Crystal record: Ba2IrNiO6 (Fm-3m)

The starting structure is a calculated one from the Alexandria database (agm002299352).

Method
VASP relaxed the cell in PBEsol, with PBE PAW potentials (O, Ni, Ba_sv_GW, Ir), a 520 eV cutoff, Gaussian smearing of 0.1 eV. That geometry also served for LDA+U (GPAW; U = 6.2 eV on Ni 3d). A copy was also relaxed with the machine-learned potential CHGNet 0.3.0.

Computing times, on virtual CPUs of a shared Intel Xeon server
Method | k-points | One run
PBEsol (VASP) | 7×7×7 | not given
LDA+U (GPAW) | 7×7×7 | 5.1 min on 2 CPUs
r2SCAN (VASP) | 7×7×7 | not given
mBEEF (VASP) | 7×7×7 | not given
HSE06 (VASP) | 6×6×6 | not given
CHGNet 0.3.0 | n/a | under 1 s on 1 CPU
One run is the wall time to compute the 10-atom cell from scratch, at fixed geometry with those k-points, plus any analysis of its bands, orbitals and charges, which differs between methods. HSE06 (VASP) takes its exact exchange from every second k-point along each axis.

PBEsol often misses the gap of magnetic compounds like this one. The spins were started parallel, and another order may lie lower.

Structure
data_Ba2IrNiO6
_symmetry_space_group_name_H-M 'Fm-3m'
_symmetry_Int_Tables_number 225
_cell_length_a 7.97
_cell_length_b 7.97
_cell_length_c 7.97
_cell_angle_alpha 90
_cell_angle_beta 90
_cell_angle_gamma 90
loop_
_atom_site_label
_atom_site_fract_x
_atom_site_fract_y
_atom_site_fract_z
O1 0 0 0.2546
Ni1 0 0 0
Ba1 0.25 0.25 0.25
Ir1 0 0 0.5

Stability
At 0 K, PBEsol finds no imaginary vibration at the zone centre, though PBEsol in the program Quantum ESPRESSO finds it unstable, with imaginary vibration at the zone centre (down to 101i cm⁻¹).

Properties
Property | PBEsol | LDA+U | CHGNet 0.3.0
Formation energy (eV/atom) | −1.722 | n/a | n/a
Spin moment per atom (μB) | 0.49 | 0.41 | n/a
Volume per atom (Å³) | 12.66 | n/a | 13.61
Bulk modulus (GPa) | 149 | n/a | 128

It has no band gap in PBEsol, and the states at the Fermi level are mainly O p, Ir d and Ni d. In Quantum ESPRESSO, PBEsol converged to another spin state. mBEEF typically makes a semiconductor's gap 0.5 eV too narrow. mBEEF in the program VASP disagrees on the band gap, giving 0.48 eV.